Relaxed structures: BaWO4

In BaWO4, a fraction x of the Ba atoms was replaced by Sr. Every composition used one cell of 12 atoms with 2 of these sites, and the atoms and the lattice relaxed.

BaSrW2O8 (I-4), relaxed in LDA (ABINIT):
{"group": "I-4", "cell": {"a": 5.45, "c": 11.919}, "sites": [["Ba", "2a", 0, 0, 0], ["O", "8g", 0.1315, 0.2345, 0.4155], ["O", "8g", 0.1521, 0.7268, 0.8312], ["Sr", "2c", 0, 0.5, 0.25], ["W", "2b", 0, 0, 0.5], ["W", "2d", 0, 0.5, 0.75]]}
